Relaxed structures from a DFT study of Sb on Al's site in AlN (P63mc)

They can include metastable forms, forms that only their symmetry keeps from distorting, and reference structures, such as a clean host or a free molecule. Many lattices were held, and may come from another functional.

A supercell with the defect (35 Al, 36 N and 1 Sb atoms, charge -2), relaxed in r2SCAN:
72
Lattice="9.3154 0 0 4.6577 8.0673 0 0 0 9.952" pbc="T T T"
Al 3.009 1.815 0.043
Al 10.841 4.385 0.043
Al 4.651 4.477 0.002
Al 9.319 7.172 0.002
Sb 9.558 1.927 0.276
N 6.242 1.792 1.898
N 4.678 4.492 1.901
N 7.806 4.473 1.897
N 6.226 7.212 1.896
N 9.33 7.178 1.908
N 12.436 7.197 1.898
N 3.151 1.795 1.969
N 10.893 4.517 1.968
Al 4.694 0.899 2.494
Al 3.121 3.593 2.511
Al 6.236 3.581 2.47
Al 4.668 6.298 2.47
Al 7.781 6.284 2.474
Al 10.889 6.302 2.494
Al 1.632 0.905 2.647
Al 7.77 0.899 2.566
Al 9.362 3.649 2.648
N 9.349 1.812 2.754
N 4.669 0.889 4.385
N 3.12 3.593 4.404
N 6.216 3.594 4.363
N 4.67 6.274 4.362
N 7.776 6.281 4.368
N 10.869 6.285 4.385
N 1.666 0.837 4.53
N 7.665 0.838 4.478
N 9.321 3.712 4.531
Al 9.311 1.789 4.772
Al 3.158 1.799 5.016
Al 6.185 1.801 4.987
Al 4.671 4.488 4.979
Al 7.739 4.516 4.996
Al 10.901 4.522 5.017
Al 6.229 7.131 4.995
Al 12.416 7.143 4.987
Al 9.327 7.176 4.997
N 6.153 1.834 6.839
N 9.29 1.776 6.777
N 12.429 7.098 6.839
N 3.131 1.809 6.88
N 4.66 4.481 6.872
N 7.713 4.506 6.859
N 10.895 4.494 6.882
N 6.207 7.113 6.857
N 9.318 7.171 6.906
Al 1.538 0.879 7.324
Al 9.295 3.578 7.326
Al 7.713 0.866 7.363
Al 4.662 0.906 7.533
Al 3.11 3.587 7.478
Al 6.201 3.583 7.474
Al 4.652 6.265 7.473
Al 7.759 6.271 7.494
Al 10.88 6.272 7.533
N 7.363 0.665 9.099
N 1.686 0.753 9.162
N 9.259 3.765 9.165
N 4.57 0.913 9.423
N 3.127 3.597 9.358
N 6.196 3.577 9.375
N 10.84 6.188 9.423
N 4.645 6.265 9.374
N 7.751 6.265 9.387
Al 6.191 1.748 9.925
Al 7.747 4.479 9.93
Al 6.202 7.156 9.929
Al 12.373 7.175 9.925

A supercell with the defect (95 Al, 96 N and 1 Sb atoms, charge -2), relaxed in r2SCAN:
192
Lattice="12.4205 0 0 6.2102 10.7565 0 0 0 14.928" pbc="T T T"
Al 3.033 1.821 0.05
Al 6.167 1.797 0.021
Al 4.655 4.48 0.006
Al 7.761 4.471 0.005
Al 15.508 7.132 0.021
Al 6.2 7.175 0.005
Al 9.308 7.167 0.009
Al 12.424 7.152 0.007
Al 10.853 9.872 0.007
Al 13.961 4.404 0.05
Sb 12.683 1.943 0.28
N 6.219 1.801 1.922
N 9.328 1.788 1.905
N 4.664 4.485 1.915
N 7.777 4.481 1.911
N 10.899 4.47 1.908
N 6.216 7.183 1.911
N 9.317 7.171 1.911
N 12.423 7.173 1.915
N 15.537 7.174 1.923
N 7.769 9.892 1.908
N 10.871 9.861 1.915
N 13.975 9.861 1.911
N 17.081 9.873 1.905
N 3.151 1.788 1.977
N 13.993 4.523 1.977
Al 4.686 0.895 2.52
Al 7.774 0.901 2.488
Al 3.109 3.588 2.528
Al 6.217 3.588 2.496
Al 9.339 3.573 2.494
Al 4.663 6.279 2.497
Al 7.766 6.276 2.49
Al 10.874 6.273 2.494
Al 13.986 6.3 2.52
Al 6.211 8.99 2.494
Al 9.317 8.969 2.494
Al 12.424 8.966 2.49
Al 15.535 8.971 2.488
Al 10.858 0.89 2.576
Al 12.459 3.647 2.65
Al 1.625 0.898 2.65
N 12.441 1.804 2.739
N 4.688 0.892 4.419
N 7.752 0.899 4.393
N 3.116 3.592 4.432
N 6.216 3.59 4.397
N 9.322 3.589 4.402
N 4.664 6.277 4.397
N 7.765 6.276 4.391
N 10.862 6.29 4.396
N 13.984 6.303 4.419
N 6.216 8.968 4.402
N 9.326 8.951 4.396
N 12.422 8.965 4.393
N 15.522 8.953 4.393
N 1.666 0.838 4.536
N 10.769 0.84 4.495
N 12.426 3.713 4.535
Al 12.421 1.793 4.776
Al 3.151 1.795 5.034
Al 6.22 1.796 4.988
Al 9.289 1.791 5.011
Al 4.669 4.488 4.992
Al 7.765 4.485 4.978
Al 10.852 4.514 5.027
Al 13.998 4.52 5.033
Al 6.214 7.172 4.978
Al 9.316 7.171 4.981
Al 12.421 7.177 4.987
Al 15.533 7.178 4.988
Al 7.783 9.83 5.027
Al 17.064 9.839 5.011
Al 10.873 9.858 4.987
Al 13.976 9.862 4.974
N 12.419 1.792 6.814
N 3.13 1.803 6.919
N 6.211 1.796 6.884
N 9.291 1.803 6.9
N 4.669 4.488 6.886
N 7.754 4.488 6.873
N 10.846 4.499 6.91
N 13.994 4.498 6.918
N 6.211 7.16 6.873
N 9.313 7.169 6.879
N 12.418 7.175 6.885
N 15.529 7.17 6.884
N 7.767 9.832 6.911
N 17.075 9.833 6.9
N 10.87 9.856 6.885
N 13.969 9.857 6.874
Al 1.539 0.903 7.417
Al 10.878 0.902 7.411
Al 12.42 3.57 7.417
Al 4.668 0.892 7.482
Al 7.754 0.891 7.473
Al 3.119 3.594 7.48
Al 6.213 3.585 7.476
Al 9.3 3.593 7.467
Al 4.659 6.277 7.476
Al 7.762 6.274 7.471
Al 10.866 6.286 7.48
Al 13.975 6.286 7.482
Al 6.209 8.947 7.468
Al 9.324 8.957 7.48
Al 12.422 8.964 7.481
Al 15.517 8.959 7.473
N 1.548 0.891 9.333
N 10.856 0.89 9.32
N 9.296 3.596 9.343
N 12.414 3.584 9.333
N 6.21 8.942 9.343
N 4.664 0.887 9.369
N 7.744 0.884 9.358
N 3.115 3.591 9.361
N 6.209 3.582 9.371
N 4.653 6.275 9.371
N 7.76 6.273 9.368
N 10.867 6.29 9.367
N 13.968 6.285 9.369
N 9.328 8.956 9.367
N 12.419 8.963 9.379
N 15.506 8.953 9.358
Al 3.104 1.792 9.925
Al 9.3 1.796 9.908
Al 12.406 1.784 9.913
Al 10.854 4.484 9.913
Al 13.971 4.481 9.926
Al 7.758 9.847 9.913
Al 17.073 9.845 9.908
Al 6.207 1.787 9.976
Al 4.657 4.482 9.964
Al 7.757 4.48 9.966
Al 6.206 7.167 9.966
Al 9.312 7.169 9.968
Al 12.42 7.171 9.976
Al 15.519 7.171 9.976
Al 10.867 9.86 9.976
Al 13.971 9.859 9.975
N 3.104 1.797 11.805
N 9.27 1.819 11.77
N 12.394 1.777 11.806
N 10.83 4.495 11.791
N 13.976 4.478 11.806
N 7.756 9.821 11.791
N 17.079 9.807 11.77
N 6.198 1.787 11.867
N 4.657 4.482 11.852
N 7.748 4.484 11.859
N 6.204 7.157 11.859
N 9.308 7.166 11.86
N 12.417 7.164 11.872
N 15.514 7.163 11.867
N 10.861 9.86 11.872
N 13.97 9.858 11.87
Al 1.547 0.868 12.342
Al 12.393 3.594 12.342
Al 10.8 0.858 12.367
Al 3.096 3.58 12.429
Al 9.31 3.574 12.422
Al 10.86 6.263 12.449
Al 6.198 8.965 12.422
Al 9.302 8.963 12.449
Al 4.633 0.906 12.473
Al 7.775 0.899 12.473
Al 6.202 3.579 12.455
Al 13.969 6.248 12.473
Al 4.648 6.271 12.455
Al 7.756 6.271 12.454
Al 12.418 8.962 12.467
Al 15.534 8.973 12.473
N 10.45 0.656 14.089
N 1.729 0.739 14.16
N 12.371 3.815 14.16
N 3.132 3.601 14.316
N 9.299 3.576 14.331
N 10.845 6.289 14.349
N 9.316 8.937 14.349
N 6.194 8.956 14.331
N 4.626 0.914 14.371
N 7.672 0.902 14.365
N 6.205 3.591 14.354
N 13.972 6.237 14.371
N 4.659 6.268 14.354
N 7.754 6.27 14.354
N 15.486 8.883 14.365
N 12.406 8.955 14.36
Al 9.292 1.751 14.905
Al 10.838 4.492 14.916
Al 7.757 9.83 14.916
Al 13.973 9.86 14.926
Al 17.031 9.862 14.905

A supercell with the defect (35 Al, 36 N and 1 Sb atoms, charge -2), relaxed in HSE06 with r2SCAN's correction to the forces for the k-mesh:
72
Lattice="9.3133 0 0 4.6567 8.0656 0 0 0 9.9491" pbc="T T T"
Al 3.003 1.81 0.043
Al 10.831 4.385 0.043
Al 4.643 4.473 0.002
Al 9.312 7.169 0.001
Sb 9.551 1.924 0.266
N 6.231 1.786 1.897
N 4.667 4.487 1.9
N 7.796 4.467 1.894
N 6.214 7.207 1.894
N 9.318 7.171 1.907
N 12.423 7.19 1.897
N 3.14 1.789 1.966
N 10.879 4.511 1.965
Al 4.685 0.896 2.493
Al 3.111 3.589 2.507
Al 6.228 3.577 2.468
Al 4.66 6.294 2.468
Al 7.771 6.28 2.472
Al 10.879 6.297 2.492
Al 1.62 0.904 2.646
Al 7.761 0.896 2.565
Al 9.353 3.641 2.647
N 9.333 1.804 2.761
N 4.662 0.889 4.383
N 3.114 3.592 4.401
N 6.21 3.593 4.361
N 4.664 6.272 4.361
N 7.769 6.279 4.366
N 10.862 6.282 4.383
N 1.661 0.835 4.53
N 7.655 0.836 4.478
N 9.314 3.711 4.531
Al 9.3 1.785 4.769
Al 3.15 1.796 5.014
Al 6.175 1.798 4.985
Al 4.662 4.484 4.976
Al 7.73 4.513 4.995
Al 10.891 4.518 5.016
Al 6.221 7.127 4.994
Al 12.406 7.138 4.985
Al 9.318 7.172 4.994
N 6.142 1.831 6.837
N 9.277 1.77 6.774
N 12.418 7.091 6.837
N 3.121 1.803 6.879
N 4.648 4.475 6.87
N 7.702 4.5 6.859
N 10.883 4.488 6.88
N 6.197 7.107 6.857
N 9.307 7.165 6.903
Al 1.53 0.878 7.318
Al 9.286 3.573 7.321
Al 7.704 0.863 7.359
Al 4.656 0.903 7.531
Al 3.101 3.583 7.477
Al 6.192 3.58 7.472
Al 4.644 6.26 7.471
Al 7.752 6.268 7.491
Al 10.871 6.27 7.531
N 7.352 0.661 9.092
N 1.668 0.764 9.161
N 9.256 3.746 9.165
N 4.563 0.912 9.421
N 3.119 3.594 9.358
N 6.19 3.576 9.372
N 10.832 6.185 9.421
N 4.639 6.263 9.371
N 7.745 6.264 9.384
Al 6.184 1.744 9.922
Al 7.741 4.473 9.925
Al 6.193 7.155 9.924
Al 12.364 7.173 9.922

A supercell with the defect (35 Al, 36 N and 1 Sb atoms, charge -2), relaxed in PBEsol with r2SCAN's correction to the forces for the k-mesh:
72
Lattice="9.3391 0 0 4.6695 8.0879 0 0 0 9.9644" pbc="T T T"
Al 3.007 1.815 0.042
Al 10.856 4.393 0.042
Al 4.653 4.485 0.001
Al 9.339 7.189 0
Sb 9.557 1.918 0.283
N 6.248 1.791 1.9
N 4.679 4.498 1.903
N 7.817 4.478 1.898
N 6.232 7.225 1.898
N 9.344 7.191 1.909
N 12.458 7.209 1.901
N 3.147 1.795 1.969
N 10.91 4.523 1.968
Al 4.698 0.898 2.494
Al 3.12 3.599 2.511
Al 6.244 3.588 2.47
Al 4.673 6.31 2.471
Al 7.794 6.296 2.474
Al 10.909 6.315 2.494
Al 1.63 0.903 2.647
Al 7.78 0.897 2.566
Al 9.38 3.655 2.647
N 9.362 1.809 2.759
N 4.676 0.89 4.389
N 3.123 3.602 4.408
N 6.227 3.603 4.366
N 4.677 6.288 4.367
N 7.792 6.297 4.371
N 10.891 6.3 4.389
N 1.664 0.839 4.539
N 7.679 0.84 4.485
N 9.34 3.718 4.539
Al 9.328 1.791 4.782
Al 3.16 1.802 5.022
Al 6.191 1.805 4.99
Al 4.675 4.497 4.984
Al 7.75 4.526 5
Al 10.923 4.532 5.022
Al 6.238 7.144 5
Al 9.344 7.192 5.003
Al 12.441 7.156 4.99
N 6.16 1.837 6.847
N 9.304 1.775 6.78
N 12.453 7.111 6.848
N 3.131 1.808 6.892
N 4.661 4.487 6.882
N 7.721 4.514 6.868
N 10.913 4.502 6.893
N 6.214 7.124 6.868
N 9.333 7.185 6.916
Al 1.535 0.879 7.327
Al 9.311 3.583 7.329
Al 7.727 0.867 7.362
Al 4.672 0.905 7.545
Al 3.109 3.593 7.488
Al 6.209 3.591 7.484
Al 4.658 6.277 7.484
Al 7.774 6.285 7.505
Al 10.902 6.29 7.545
N 7.381 0.669 9.107
N 1.68 0.757 9.173
N 9.275 3.766 9.176
N 4.577 0.918 9.44
N 3.125 3.603 9.374
N 6.205 3.587 9.389
N 10.865 6.203 9.439
N 4.651 6.279 9.388
N 7.768 6.282 9.402
Al 6.201 1.753 9.938
Al 7.76 4.487 9.942
Al 6.21 7.173 9.941
Al 12.402 7.192 9.939
